Relaxed structures from a DFT study of interstitial C in MgO (Fm-3m)

They can include metastable forms and reference structures, such as a clean host or a free molecule. Learned potentials proposed many of the starting structures, and made any amorphous part.

A periodic cell (CMg39O39, charge +2), relaxed in DD-RSH-CAM:
79
Lattice="-6.306 4.204 6.306 -6.306 -6.306 4.204 6.306 4.204 6.306" pbc="T T T"
O -2.1 -2.109 2.117
Mg -2.161 -0.043 2.111
O 0.017 0.034 2.104
Mg -4.165 -4.21 3.952
Mg -6.308 -6.288 4.217
Mg -2.081 -2.104 4.21
Mg -4.211 0.03 4.189
O -2.114 0.009 4.2
Mg -0.001 0.017 4.187
O -4.214 2.12 4.23
O 0.007 2.108 4.18
O -4.197 -2.165 4.262
Mg -2.162 2.111 4.251
Mg 2.145 2.108 4.456
O -3.706 -4.284 6.327
Mg -6.745 -4.177 6.298
C -4.818 -4.205 6.307
O -6.319 -2.107 6.302
O -2.094 -2.117 6.301
Mg -4.17 -1.851 6.299
Mg -6.327 0.022 6.298
Mg -2.067 0.029 6.295
O 0.006 0.02 6.29
O -4.198 0.059 6.299
O -6.3 2.119 6.327
Mg -4.206 2.097 6.301
O -2.101 2.114 6.315
Mg -0.019 2.111 6.327
O 0.014 4.197 6.302
Mg 2.097 4.22 6.335
O 4.192 4.208 6.314
O 2.107 2.11 6.364
O -4.195 -2.157 8.345
O -8.419 -2.103 8.4
Mg -6.309 -2.113 8.394
Mg -2.08 -2.108 8.403
Mg -8.375 -0.007 8.38
O -6.301 -0.012 8.39
Mg -4.206 0.007 8.409
O -2.104 -0.013 8.394
Mg -0.02 -0.007 8.385
O -4.199 2.043 8.413
Mg -6.323 2.08 8.416
Mg -2.066 2.074 8.416
O 0.008 2.082 8.422
Mg 2.1 2.106 8.401
Mg -4.158 3.95 8.414
O -2.08 4.203 8.411
Mg 0.032 4.162 8.418
O 2.092 4.177 8.428
Mg -8.387 -2.097 10.512
O -8.395 -0.004 10.52
Mg -6.272 -0.01 10.467
O -4.214 -0.018 10.482
Mg -2.164 -0.008 10.458
O -0.001 0 10.525
O -6.292 2.106 10.502
Mg -4.207 2.078 10.526
O -2.114 2.094 10.512
Mg -0.004 2.092 10.523
Mg -2.081 4.207 10.504
O 0.013 4.204 10.516
O -4.194 4.258 10.463
O -2.086 6.311 10.503
O -10.501 -2.051 10.564
Mg 0.033 6.318 10.553
Mg -8.086 0.006 12.609
O -6.211 0.002 12.611
Mg -4.231 0.001 12.612
O -2.268 0 12.612
Mg -6.273 2.146 12.601
O -4.215 2.129 12.595
Mg -2.166 2.159 12.604
Mg -4.205 4.202 12.617
O -2.103 4.22 12.6
Mg -2.067 6.317 12.642
O -6.292 2.111 14.715
Mg -4.207 2.087 14.688
O -4.199 4.2 14.655

A periodic cell (CMg39O39, charge +1, net moment 1 μB), relaxed in DD-RSH-CAM:
79
Lattice="-6.306 4.204 6.306 -6.306 -6.306 4.204 6.306 4.204 6.306" pbc="T T T"
O -2.108 -2.109 2.11
Mg -2.132 -0.031 2.108
O -0.004 0 2.104
Mg -4.188 -4.223 4.001
Mg -6.313 -6.296 4.212
O -4.207 -2.11 4.209
Mg -2.107 -2.102 4.215
Mg -4.209 0.032 4.176
O -2.11 0.009 4.203
Mg -0.002 0.006 4.193
O -4.207 2.111 4.208
Mg -2.131 2.111 4.231
O 0.008 2.104 4.192
Mg 2.124 2.086 4.404
Mg -6.59 -4.195 6.3
C -4.575 -3.843 6.298
O -2.095 -2.103 6.304
O -6.405 -2.004 6.304
Mg -4.21 -1.827 6.297
Mg -6.355 0.035 6.298
Mg -2.073 0.027 6.297
O 0.003 0.01 6.299
O -4.203 0.079 6.299
O -6.312 2.116 6.317
Mg -4.206 2.102 6.292
O -2.096 2.102 6.304
Mg -0.014 2.11 6.317
O 2.099 2.11 6.345
O -4.204 4.209 6.318
Mg -2.085 4.198 6.318
O 4.193 4.208 6.311
O -8.425 -2.103 8.412
Mg -6.316 -2.101 8.384
O -4.205 -2.112 8.393
Mg -2.102 -2.105 8.4
Mg -8.389 -0.007 8.393
O -6.31 0.006 8.405
Mg -4.209 0.015 8.422
O -2.104 -0.007 8.397
Mg -0.017 -0.006 8.395
O -4.207 2.045 8.414
Mg -6.334 2.083 8.417
Mg -2.061 2.078 8.416
O 0.024 2.072 8.412
Mg 2.101 2.11 8.403
Mg -4.214 3.964 8.412
O -2.016 4.122 8.405
Mg 0.025 4.162 8.414
O 2.099 4.196 8.409
O -6.293 -2.104 10.502
Mg -4.211 -2.082 10.522
O -8.407 -0.002 10.517
Mg -6.285 -0.006 10.48
O -4.206 -0.006 10.5
Mg -2.134 -0.003 10.478
O 0.001 -0.002 10.512
O -6.309 2.101 10.51
Mg -4.209 2.083 10.534
O -2.118 2.089 10.509
Mg -0.009 2.103 10.532
O -4.203 4.2 10.51
Mg -2.088 4.196 10.492
O 0.013 4.218 10.51
O -2.091 6.31 10.512
Mg 0.019 6.314 10.537
Mg -8.16 0.009 12.611
O -6.242 0.006 12.608
Mg -4.212 0.003 12.609
O -2.19 -0.004 12.612
Mg -6.28 2.133 12.605
O -4.205 2.11 12.611
Mg -2.134 2.151 12.607
Mg -4.206 4.193 12.617
O -2.128 4.237 12.607
Mg -2.087 6.316 12.627
O -10.036 -0.465 12.666
O -6.303 2.106 14.71
Mg -4.206 2.079 14.699
O -4.202 4.194 14.674

A periodic cell (CMg39O39, net moment 2 μB), relaxed in DD-RSH-CAM:
79
Lattice="-6.306 4.204 6.306 -6.306 -6.306 4.204 6.306 4.204 6.306" pbc="T T T"
O -2.125 -2.153 2.124
O -0.007 -0.014 2.117
Mg -2.149 -0.201 2.152
Mg -4.202 -4.225 4.183
O -4.212 -2.129 4.218
Mg -4.232 -0.024 4.226
Mg -0.031 -0.013 4.215
O -0.008 2.09 4.223
Mg 2.097 2.09 4.241
Mg -2.123 -2.14 4.254
O -2.126 -0.093 4.298
O -4.302 2.077 4.297
Mg -2.151 2.058 4.407
Mg -6.143 -4.22 6.323
O -4.183 -4.222 6.325
Mg -4.203 -2.091 6.32
O -2.117 -2.138 6.338
O -6.228 -2.027 6.335
Mg -6.297 0.001 6.316
O -4.209 0 6.336
Mg -2.121 -0.043 6.341
O -0.013 -0.014 6.318
O -6.342 2.091 6.345
Mg -4.252 2.09 6.345
Mg 0.005 2.092 6.33
O 2.093 2.083 6.322
O -4.213 4.183 6.321
Mg -2.121 4.213 6.324
O -0.028 4.19 6.316
Mg 2.08 4.19 6.335
O 4.184 4.186 6.317
Mg 6.288 4.204 6.319
O -2.114 2.092 6.355
O -8.421 -2.109 8.421
Mg -6.318 -2.118 8.412
O -4.209 -2.12 8.432
Mg -2.119 -2.146 8.412
Mg -8.42 -0.007 8.429
O -6.322 -0.008 8.426
Mg -4.239 -0.021 8.41
O -2.12 -0.029 8.386
Mg 0.017 -0.027 8.398
Mg -6.313 2.079 8.431
O -4.234 2.086 8.418
Mg -2.123 2.108 8.402
O -0.03 2.07 8.407
Mg 2.049 2.061 8.429
O 2.01 4.11 8.431
Mg -4.204 4.174 8.42
O -2.118 4.207 8.398
Mg -0.038 4.153 8.425
Mg -2.124 -0.025 10.339
O 0.083 -0.034 10.422
O -2.131 2.18 10.423
O -8.424 -0.013 10.519
Mg -6.332 -0.019 10.503
O -4.223 -0.017 10.515
O -6.32 2.078 10.527
Mg -4.208 2.087 10.521
Mg -0.019 2.076 10.528
O -4.228 4.201 10.52
Mg -2.118 4.205 10.491
O -0.026 4.194 10.523
O -2.122 6.286 10.529
Mg -0.041 6.287 10.558
O -1.622 0.469 12.117
Mg -8.425 -0.019 12.624
O -6.362 -0.02 12.621
Mg -6.331 2.098 12.622
O -4.221 2.089 12.617
Mg -2.117 2.258 12.622
Mg -4.234 4.198 12.615
O -2.118 4.221 12.62
Mg -2.117 6.283 12.62
Mg -4.41 -0.051 12.657
C -2.354 -0.244 12.869
O -6.329 2.074 14.713
Mg -4.218 2.065 14.719
O -4.195 4.179 14.697

A periodic cell (CMg39O39, charge -1, net moment 1 μB), relaxed in DD-RSH-CAM:
79
Lattice="-6.306 4.204 6.306 -6.306 -6.306 4.204 6.306 4.204 6.306" pbc="T T T"
Mg -0.004 0.004 0.007
O -2.125 -2.128 2.129
Mg -2.19 -0.12 2.135
O 0.001 -0.023 2.117
Mg -4.203 -4.227 4.193
O -4.219 -2.136 4.234
Mg -2.126 -2.125 4.247
Mg -4.245 -0.042 4.232
Mg -0.033 -0.009 4.218
Mg 2.098 2.086 4.243
O -2.132 -0.092 4.292
O -4.299 2.067 4.288
Mg -2.128 2.08 4.346
O 0.045 2.095 4.277
O -4.202 -4.222 6.332
Mg -4.21 -2.099 6.325
O -2.116 -2.141 6.339
Mg -6.306 -0.002 6.322
O -4.203 0.005 6.338
Mg -2.122 -0.036 6.333
O -0.017 -0.023 6.324
O -6.343 2.09 6.339
Mg -4.243 2.089 6.331
O -2.113 2.088 6.341
Mg -0.001 2.084 6.333
O 2.094 2.076 6.332
O 4.186 4.139 6.275
O -4.196 4.171 6.319
Mg -2.112 4.214 6.326
O -0.018 4.19 6.322
Mg 2.071 4.168 6.338
Mg -6.214 -4.233 6.388
O -6.2 -1.997 6.394
Mg -2.116 -2.155 8.406
Mg -6.308 -2.106 8.428
O -4.201 -2.123 8.441
Mg -8.421 0.009 8.438
O -6.329 0.014 8.437
Mg -4.25 -0.017 8.404
O -2.132 -0.039 8.393
Mg 0.008 -0.034 8.403
Mg -6.318 2.096 8.431
O -4.241 2.088 8.398
Mg -2.128 2.104 8.399
O -0.042 2.055 8.402
Mg 2.039 2.054 8.449
Mg -0.047 4.141 8.442
O 1.977 4.08 8.439
Mg -4.212 4.179 8.42
O -2.123 4.228 8.381
O -8.413 -2.047 8.479
Mg -2.217 -0.125 10.376
O 0.143 -0.082 10.373
O -2.18 2.247 10.36
O -8.422 0.006 10.532
Mg -6.326 -0.011 10.516
O -4.26 -0.024 10.48
O -6.319 2.088 10.531
Mg -4.195 2.097 10.515
O -4.237 4.21 10.524
Mg -2.122 4.203 10.499
O -0.034 4.193 10.536
O -2.121 6.275 10.519
Mg -0.03 6.282 10.544
Mg -0.107 2 10.581
O -1.537 0.579 11.928
Mg -4.321 -0.089 12.647
Mg -8.423 -0.019 12.621
O -6.336 -0.026 12.622
Mg -6.314 2.083 12.621
O -4.226 2.1 12.62
Mg -4.224 4.194 12.618
O -2.116 4.207 12.631
Mg -2.119 6.281 12.628
Mg -2.132 2.194 12.707
C -2.262 -0.164 12.827
O -6.324 2.06 14.698
Mg -4.215 2.065 14.724
O -4.188 4.184 14.69

A periodic cell (CMg39O39, charge -2), relaxed in DD-RSH-CAM:
79
Lattice="-6.306 4.204 6.306 -6.306 -6.306 4.204 6.306 4.204 6.306" pbc="T T T"
O -2.134 -2.061 2.066
O -0.086 -0.06 2.115
Mg -2.122 0.008 2.111
O -4.215 -2.023 4.134
Mg -4.328 -4.084 4.173
Mg -2.098 -2.093 4.195
Mg -4.211 0.009 4.202
O -2.118 0.015 4.214
Mg -0.021 0.038 4.227
O -4.219 2.061 4.169
Mg -2.137 2.144 4.26
O -0.1 2.138 4.302
Mg 2.072 2.129 4.259
O -4.357 4.009 6.122
Mg -6.365 -4.179 6.335
Mg -4.234 -2.051 6.33
O -6.402 -2.02 6.341
O -2.05 -2.015 6.312
Mg -6.329 0.013 6.321
O -4.209 0.011 6.315
Mg -2.113 0.023 6.314
O -0.012 0.031 6.324
O -6.343 2.073 6.324
Mg -4.229 2.087 6.311
O -2.144 2.095 6.344
O 2.084 2.126 6.316
Mg -0.061 2.153 6.338
Mg 6.293 4.198 6.3
C -4.31 -4.105 6.408
O -8.451 -2.078 8.416
Mg -2.137 -2.08 8.422
Mg -8.411 0.019 8.397
O -6.279 0.028 8.381
Mg -4.226 0.026 8.427
O -2.136 0.02 8.417
Mg -0.03 0.006 8.402
Mg -6.342 2.099 8.421
O -4.23 2.108 8.443
Mg -2.103 2.092 8.438
O 0.024 2.072 8.415
Mg 2.088 2.123 8.393
Mg 0 4.196 8.434
O 2.087 4.226 8.396
Mg -6.354 -2.075 8.452
O -4.235 -2.01 8.501
Mg -4.324 4.176 8.531
O -1.922 4.012 8.565
O -8.225 0.151 10.316
O -0.087 0.006 10.446
O -6.318 -2.07 10.547
Mg -4.232 -2.071 10.527
O -2.126 -2.078 10.518
Mg -6.306 0.025 10.508
O -4.221 0.032 10.547
Mg -2.123 0.01 10.523
O -6.284 2.149 10.53
Mg -4.214 2.109 10.55
Mg -0.023 2.116 10.538
Mg -2.1 4.199 10.526
Mg 0.004 6.312 10.542
O -2.123 2.071 10.569
O -4.215 4.149 10.603
O 0.024 4.208 10.556
O -2.042 6.321 10.592
Mg -8.577 -1.936 10.675
O -9.745 -0.762 11.846
O -6.316 0.024 12.637
Mg -4.222 0.005 12.63
O -2.126 0.004 12.632
Mg -6.315 2.135 12.617
O -4.226 2.102 12.647
Mg -2.129 2.12 12.641
Mg -4.226 4.221 12.636
O -2.139 4.223 12.63
Mg -2.108 6.324 12.623
Mg -8.382 0.122 12.737
O -6.355 2.117 14.687
Mg -4.234 2.095 14.712
O -4.231 4.221 14.715

A periodic cell (CMg39O39, charge +3, net moment 1 μB), relaxed in DD-RSH-CAM:
79
Lattice="-6.306 4.204 6.306 -6.306 -6.306 4.204 6.306 4.204 6.306" pbc="T T T"
O -2.114 -2.086 2.083
Mg -2.117 -0.014 2.102
O 0.001 -0.024 2.112
O 0.144 2.452 4.075
Mg -4.176 -4.243 4.167
O -4.202 -2.115 4.177
Mg -2.064 -2.12 4.158
Mg 0.009 -0.148 4.199
Mg -4.205 -0.001 4.187
O -2.056 0.025 4.192
Mg 2.296 1.905 4.219
O -4.217 2.08 4.194
Mg -2.203 2.111 4.186
Mg -6.333 -4.387 6.121
Mg -4.011 -2.077 6.118
O -4.118 -4.294 6.224
O -2.069 -2.109 6.307
O -4.202 -0.036 6.303
Mg -2.071 0.022 6.284
O 0.013 0.037 6.25
Mg -6.291 0.083 6.319
O -6.3 2.106 6.294
Mg -4.199 2.1 6.286
O -2.066 2.106 6.262
O 2.104 2.105 6.256
O -4.219 4.177 6.298
Mg 0.018 2.121 6.378
Mg -2.183 4.186 6.386
O -0.02 4.219 6.381
Mg 2.085 4.188 6.388
O -6.164 -2.233 6.651
C -5.451 -2.931 7.576
O -4.543 -2.212 8.289
O -8.493 -2.094 8.415
Mg -1.953 -2.108 8.389
O -2.127 -0.043 8.38
Mg 0.017 -0.008 8.379
Mg -8.489 0.076 8.382
O -6.324 0.076 8.412
Mg -4.218 0.081 8.382
Mg -6.309 2.11 8.394
O -4.188 2.097 8.396
Mg -2.101 2.083 8.395
O 0.002 2.085 8.384
Mg 2.11 2.102 8.391
Mg -4.18 4.16 8.394
O -2.087 4.165 8.435
Mg -0.008 4.207 8.428
O 2.101 4.194 8.415
Mg -6.659 -1.761 8.745
Mg 0.016 2.072 10.364
O -2.131 -2.108 10.456
O -8.385 -0.014 10.479
O -4.21 -0.044 10.471
Mg -2.122 -0.023 10.475
O 0.006 -0.001 10.48
O -6.295 2.08 10.511
Mg -4.184 2.074 10.501
O -2.052 2.064 10.544
Mg -2.048 4.133 10.521
O -4.209 4.164 10.507
O -2.068 6.309 10.504
Mg 0.022 6.286 10.5
Mg -6.294 0.062 10.585
O 0.014 4.134 10.552
Mg -8.371 -0.039 12.591
O -6.299 -0.011 12.629
Mg -4.217 -0.018 12.609
O -2.071 -0.006 12.614
Mg -6.283 2.089 12.612
O -4.216 2.08 12.595
Mg -2.202 2.074 12.626
Mg -4.212 4.182 12.612
O -2.071 4.162 12.609
Mg -2.085 6.316 12.608
Mg 0.018 8.365 12.571
O -6.276 2.107 14.697
Mg -4.227 2.101 14.713
O -4.217 4.216 14.69

A periodic cell (CMg39O39, net moment 2 μB), relaxed in HSE06:
79
Lattice="-6.306 4.204 6.306 -6.306 -6.306 4.204 6.306 4.204 6.306" pbc="T T T"
O -2.115 -2.092 2.089
Mg -2.124 0.002 2.09
O -0.014 0.013 2.092
Mg -4.246 -4.162 4.015
O -4.225 -2.019 4.114
Mg -2.128 -2.09 4.192
Mg -4.219 0.034 4.158
O -2.113 0.021 4.187
Mg -0.003 0.011 4.188
O -4.217 2.112 4.194
Mg -2.126 2.119 4.207
O -0.019 2.117 4.194
Mg 2.083 2.123 4.362
C -4.467 -3.949 6.057
Mg -6.501 -4.156 6.261
O -2.109 -2.091 6.29
O -6.396 -2.012 6.279
Mg -4.249 -1.91 6.255
Mg -6.35 0.041 6.283
Mg -2.104 0.02 6.283
O -0.021 0.018 6.291
O -4.221 0.055 6.281
O -6.295 2.125 6.317
Mg -4.211 2.111 6.282
O -2.114 2.109 6.286
Mg -0.026 2.121 6.299
O 2.089 2.123 6.326
O -8.422 -2.091 8.394
Mg -6.316 -2.09 8.374
O -4.211 -2.085 8.392
Mg -2.108 -2.101 8.393
Mg -8.407 0.009 8.389
O -6.314 0.016 8.388
Mg -4.217 0.018 8.395
O -2.134 0.006 8.37
Mg -0.041 0.01 8.367
Mg -6.335 2.106 8.402
O -4.217 2.075 8.396
Mg -2.088 2.094 8.395
O 0.002 2.096 8.378
Mg 2.088 2.142 8.371
Mg -4.223 4.042 8.393
O -2.021 4.126 8.376
Mg 0.01 4.189 8.389
O 2.092 4.235 8.381
O -3.706 5.825 8.883
O -0.084 0.024 10.423
O -10.522 -2.092 10.503
Mg -8.418 -2.087 10.505
O -6.307 -2.087 10.481
Mg -4.216 -2.07 10.504
O -2.12 -2.08 10.507
Mg -0.013 -2.069 10.499
O -8.414 0.011 10.496
Mg -6.304 0.01 10.473
O -4.215 0.012 10.488
Mg -2.135 0.015 10.464
O -6.327 2.103 10.494
Mg -4.219 2.097 10.522
O -2.126 2.109 10.496
Mg -0.024 2.127 10.485
Mg -2.119 4.229 10.483
O -0.004 4.233 10.494
Mg 0.005 6.33 10.525
O -4.232 4.132 10.583
O -2.026 6.339 10.584
Mg -8.232 0.021 12.588
O -6.271 0.015 12.592
Mg -4.215 0.016 12.597
O -2.157 0.018 12.6
Mg -6.302 2.133 12.592
O -4.215 2.099 12.617
Mg -2.141 2.148 12.592
Mg -4.217 4.2 12.612
O -2.123 4.231 12.609
Mg -2.087 6.328 12.617
O -6.305 2.123 14.694
Mg -4.213 2.1 14.698
O -4.216 4.217 14.662

A periodic cell (CMg39O39, net moment 2 μB), relaxed in DD-RSH-CAM:
79
Lattice="-6.306 4.204 6.306 -6.306 -6.306 4.204 6.306 4.204 6.306" pbc="T T T"
O -2.111 -2.09 2.087
Mg -2.123 0.002 2.089
O -0.013 0.009 2.093
Mg -4.251 -4.158 4.007
O -4.223 -2.014 4.11
Mg -2.126 -2.091 4.191
Mg -4.222 0.036 4.153
O -2.114 0.02 4.185
Mg -0.004 0.012 4.189
O -4.214 2.114 4.193
Mg -2.122 2.118 4.207
O -0.014 2.116 4.196
Mg 2.091 2.12 4.362
C -4.461 -3.952 6.057
Mg -6.507 -4.155 6.26
O -2.107 -2.09 6.288
O -6.397 -2.011 6.281
Mg -4.251 -1.905 6.254
Mg -6.352 0.039 6.283
Mg -2.103 0.021 6.28
O -0.021 0.015 6.294
O -4.22 0.05 6.28
O -6.297 2.123 6.32
Mg -4.215 2.106 6.283
O -2.118 2.107 6.283
Mg -0.031 2.121 6.299
O 2.087 2.127 6.324
O -8.427 -2.09 8.398
Mg -6.319 -2.091 8.376
O -4.214 -2.085 8.393
Mg -2.111 -2.103 8.393
Mg -8.405 0.009 8.385
O -6.315 0.016 8.391
Mg -4.217 0.021 8.395
O -2.133 0.008 8.367
Mg -0.043 0.009 8.368
Mg -6.332 2.104 8.403
O -4.215 2.08 8.398
Mg -2.085 2.096 8.392
O 0.003 2.097 8.376
Mg 2.09 2.142 8.371
Mg -4.217 4.042 8.395
O -2.017 4.123 8.378
Mg 0.007 4.189 8.389
O 2.092 4.235 8.375
O -3.713 5.826 8.882
O -0.09 0.023 10.419
O -10.519 -2.095 10.499
Mg -8.415 -2.089 10.507
O -6.304 -2.086 10.482
Mg -4.214 -2.063 10.5
O -2.119 -2.078 10.507
Mg -0.011 -2.069 10.501
O -8.415 0.01 10.493
Mg -6.306 0.011 10.473
O -4.218 0.018 10.488
Mg -2.138 0.017 10.46
O -6.325 2.103 10.497
Mg -4.215 2.1 10.526
O -2.124 2.109 10.494
Mg -0.024 2.126 10.485
Mg -2.119 4.226 10.487
O -0.005 4.229 10.493
Mg 0.007 6.325 10.529
O -4.233 4.129 10.589
O -2.019 6.337 10.589
Mg -8.237 0.016 12.592
O -6.278 0.016 12.593
Mg -4.217 0.016 12.597
O -2.157 0.018 12.599
Mg -6.304 2.132 12.596
O -4.218 2.099 12.618
Mg -2.139 2.152 12.593
Mg -4.217 4.199 12.613
O -2.125 4.235 12.611
Mg -2.085 6.331 12.617
O -6.307 2.12 14.696
Mg -4.216 2.096 14.695
O -4.214 4.214 14.663

A periodic cell (CMg39O39, charge -1, atomic moments summing to 0.6 μB), relaxed in r2SCAN:
79
Lattice="-6.306 4.204 6.306 -6.306 -6.306 4.204 6.306 4.204 6.306" pbc="T T T"
O -2.127 -2.075 2.09
Mg -2.122 0.008 2.116
O -0.056 -0.029 2.123
Mg -4.236 -4.111 4.114
Mg -6.302 -6.296 4.211
Mg -2.105 -2.079 4.21
O -4.212 -2.034 4.156
Mg -4.216 0.019 4.203
O -2.124 0.018 4.219
Mg -0.033 0.037 4.236
O -4.224 2.078 4.185
Mg -2.147 2.136 4.263
O -0.117 2.134 4.323
Mg 2.021 2.135 4.312
O -4.29 4.057 6.159
O -6.394 -2.022 6.34
Mg -4.23 -1.967 6.328
O -2.062 -2.032 6.314
Mg -6.341 0.026 6.322
O -4.216 0.038 6.322
Mg -2.107 0.029 6.324
O -0.011 0.026 6.33
O -6.342 2.097 6.322
Mg -4.229 2.094 6.309
O 2.078 2.128 6.334
Mg -6.415 -4.17 6.389
O -2.143 2.104 6.352
Mg -0.06 2.142 6.356
C -4.364 -3.99 6.468
O -8.443 -2.077 8.427
Mg -6.346 -2.077 8.448
Mg -2.138 -2.087 8.417
Mg -8.409 0.015 8.405
O -6.304 0.026 8.403
Mg -4.223 0.028 8.441
O -2.12 0.016 8.43
Mg -0.023 0.005 8.417
Mg -6.352 2.094 8.424
O -4.233 2.085 8.447
Mg -2.094 2.094 8.442
O 0.018 2.079 8.432
Mg 2.091 2.129 8.401
Mg 0.006 4.196 8.435
O 2.09 4.224 8.409
O -4.234 -2.017 8.496
Mg -4.315 4.07 8.527
O -1.958 4.069 8.498
O -8.3 0.097 10.402
O -6.323 -2.073 10.547
Mg -4.227 -2.066 10.537
O -2.116 -2.082 10.525
Mg -6.309 0.019 10.508
O -4.218 0.027 10.547
Mg -2.112 0.009 10.53
O -0.024 0.011 10.512
O -6.3 2.137 10.528
Mg -0.016 2.116 10.548
Mg -2.11 4.215 10.511
O 0.006 4.221 10.546
O -2.102 6.325 10.533
Mg -0.006 6.32 10.536
Mg -8.519 -2.02 10.618
Mg -4.216 2.097 10.559
O -2.122 2.09 10.552
O -4.224 4.174 10.574
O -9.931 -0.699 12.018
O -6.299 0.026 12.631
Mg -4.22 0.008 12.631
O -2.138 0.011 12.638
Mg -8.317 0.078 12.639
Mg -6.309 2.139 12.623
O -4.222 2.111 12.639
Mg -2.131 2.132 12.639
Mg -4.224 4.222 12.636
O -2.138 4.234 12.623
Mg -2.118 6.329 12.618
O -6.341 2.117 14.706
Mg -4.226 2.093 14.71
O -4.22 4.22 14.707
